Relaxed structures: HfSiSe

Films of HfSiSe with (100) faces were cut to different thicknesses. Each has the bulk's composition, and bare surfaces. The in-plane lattice was held at the bulk's, and all atoms relaxed.

HfSiSe (P4/nmm), relaxed in r2SCAN (VASP):
{"group": "P4/nmm", "origin": 2, "cell": {"a": 3.605, "c": 8.332}, "sites": [["Hf", "2c", 0.25, 0.25, 0.7467], ["Se", "2c", 0.25, 0.25, 0.3754], ["Si", "2a", 0.25, 0.75, 0]]}

The (100) surface of HfSiSe (P4/nmm), 3.6 Å film, relaxed in r2SCAN (VASP):
6
Lattice="3.6046 0 0 0 8.3327 0 0 0 14.7916" pbc="T T F"
Se 1.802 4.484 5.794
Si 0 0.542 6.913
Hf 0 5.826 7.249
Hf 1.802 2.506 7.542
Si 1.802 7.791 7.879
Se 0 3.849 8.997

The (100) surface of HfSiSe (P4/nmm), 3.6 Å film, relaxed in PBEsol (VASP):
6
Lattice="3.5836 0 0 0 8.1928 0 0 0 14.7916" pbc="T T F"
Se 1.792 4.39 5.773
Si 0 0.547 6.908
Hf 0 5.71 7.24
Hf 1.792 2.483 7.552
Si 1.792 7.646 7.883
Se 0 3.802 9.018

The (100) surface of HfSiSe (P4/nmm), 5.4 Å film, relaxed in r2SCAN (VASP):
9
Lattice="3.6046 0 0 0 8.3327 0 0 0 16.5831" pbc="T T F"
Se 1.802 5.06 6.398
Si 0 0.125 6.537
Hf 1.802 2.198 6.654
Si 1.802 0.015 8.292
Se 0 3.218 8.292
Hf 0 5.971 8.292
Hf 1.802 2.198 9.929
Si 0 0.125 10.046
Se 1.802 5.06 10.185

The (100) surface of HfSiSe (P4/nmm), 5.4 Å film, relaxed in PBEsol (VASP):
9
Lattice="3.5836 0 0 0 8.1928 0 0 0 16.5831" pbc="T T F"
Se 1.792 4.983 6.411
Si 0 0.096 6.541
Hf 1.792 2.169 6.645
Si 1.792 0.006 8.292
Se 0 3.173 8.292
Hf 0 5.891 8.292
Hf 1.792 2.169 9.938
Si 0 0.096 10.042
Se 1.792 4.983 10.172

The (100) surface of HfSiSe (P4/nmm), 7.2 Å film, relaxed in r2SCAN (VASP):
12
Lattice="3.6046 0 0 0 8.3327 0 0 0 18.3747" pbc="T T F"
Se 1.802 4.988 6.205
Si 0 0.235 6.539
Hf 1.802 2.274 6.86
Hf 0 6.089 7.934
Si 1.802 8.316 8.191
Se 0 3.134 8.541
Se 1.802 5.198 9.834
Si 0 0.016 10.184
Hf 1.802 2.243 10.441
Hf 0 6.059 11.515
Si 1.802 8.098 11.835
Se 0 3.344 12.17

The (100) surface of HfSiSe (P4/nmm), 7.2 Å film, relaxed in PBEsol (VASP):
12
Lattice="3.5836 0 0 0 8.1928 0 0 0 18.3747" pbc="T T F"
Se 1.792 4.95 6.23
Si 0 0.226 6.557
Hf 1.792 2.258 6.821
Hf 0 5.973 7.997
Si 1.792 8.191 8.227
Se 0 3.122 8.508
Se 1.792 5.071 9.867
Si 0 0.002 10.148
Hf 1.792 2.22 10.378
Hf 0 5.934 11.553
Si 1.792 7.967 11.818
Se 0 3.243 12.145

The (100) surface of HfSiSe (P4/nmm), 9.0 Å film, relaxed in r2SCAN (VASP):
15
Lattice="3.6046 0 0 0 8.3327 0 0 0 20.1663" pbc="T T F"
Se 1.802 5.052 6.319
Si 0 0.176 6.483
Hf 1.802 2.217 6.735
Hf 0 6.078 8.1
Si 1.802 8.306 8.204
Se 0 3.207 8.382
Hf 1.802 2.076 10.083
Se 1.802 5.239 10.083
Si 0 8.246 10.083
Se 0 3.207 11.784
Si 1.802 8.306 11.963
Hf 0 6.078 12.066
Hf 1.802 2.217 13.431
Si 0 0.176 13.684
Se 1.802 5.052 13.848

The (100) surface of HfSiSe (P4/nmm), 9.0 Å film, relaxed in PBEsol (VASP):
15
Lattice="3.5836 0 0 0 8.1928 0 0 0 20.1663" pbc="T T F"
Se 1.792 4.979 6.339
Si 0 0.146 6.497
Hf 1.792 2.189 6.723
Hf 0 5.967 8.135
Si 1.792 8.166 8.227
Se 0 3.171 8.373
Hf 1.792 2.078 10.083
Se 1.792 5.105 10.083
Si 0 8.112 10.083
Se 0 3.171 11.793
Si 1.792 8.166 11.939
Hf 0 5.967 12.031
Hf 1.792 2.189 13.443
Si 0 0.146 13.669
Se 1.792 4.979 13.827
